Relaxed structures: Ni2ZrTiO6

In Ni2ZrTiO6, one Ni atom in 8 (site 1 of 2) was replaced by Li or Sb. All runs used one cell of 40 atoms, in which the atoms and the lattice relaxed.

Li substituting for Ni (site 1 of 2) in Ni2ZrTiO6 (R3), 1 in 8, spin-polarized, relaxed in PBE (VASP):
{"group": "R3", "cell": {"a": 10.414, "c": 13.838}, "sites": [["Li", "3a", 0, 0, 0.6357], ["Ni", "3a", 0, 0, 0.348], ["Ni", "9b", 0.0012, 0.5007, 0.6516], ["Ni", "9b", 0.0025, 0.5006, 0.3474], ["O", "9b", 0.0154, 0.6721, 0.083], ["O", "9b", 0.0163, 0.1721, 0.0844], ["O", "9b", 0.0199, 0.3376, 0.5846], ["O", "9b", 0.0239, 0.8356, 0.5801], ["O", "9b", 0.1509, 0.1438, 0.2489], ["O", "9b", 0.1568, 0.4833, 0.0845], ["O", "9b", 0.1625, 0.683, 0.583], ["O", "9b", 0.1655, 0.0096, 0.7544], ["Ti", "3a", 0, 0, 0.1415], ["Ti", "9b", 0.0001, 0.5004, 0.1429], ["Zr", "3a", 0, 0, 0.854], ["Zr", "9b", 0.1659, 0.8314, 0.1953]]}

Sb substituting for Ni (site 1 of 2) in Ni2ZrTiO6 (R3), 1 in 8, spin-polarized, relaxed in PBE (VASP):
{"group": "R3", "cell": {"a": 10.54, "c": 14.118}, "sites": [["Ni", "3a", 0, 0, 0.3471], ["Ni", "9b", 0.1661, 0.3374, 0.9811], ["Ni", "9b", 0.1676, 0.8254, 0.6814], ["O", "9b", 0.0007, 0.1806, 0.4201], ["O", "9b", 0.0015, 0.3564, 0.2507], ["O", "9b", 0.0126, 0.1679, 0.0841], ["O", "9b", 0.0149, 0.8173, 0.5787], ["O", "9b", 0.0186, 0.6744, 0.0822], ["O", "9b", 0.148, 0.1441, 0.2465], ["O", "9b", 0.1585, 0.6776, 0.5829], ["O", "9b", 0.1605, 0.0126, 0.7586], ["Sb", "3a", 0, 0, 0.6476], ["Ti", "3a", 0, 0, 0.1458], ["Ti", "9b", 0.0016, 0.508, 0.1434], ["Zr", "3a", 0, 0, 0.8711], ["Zr", "9b", 0.0098, 0.4979, 0.8531]]}
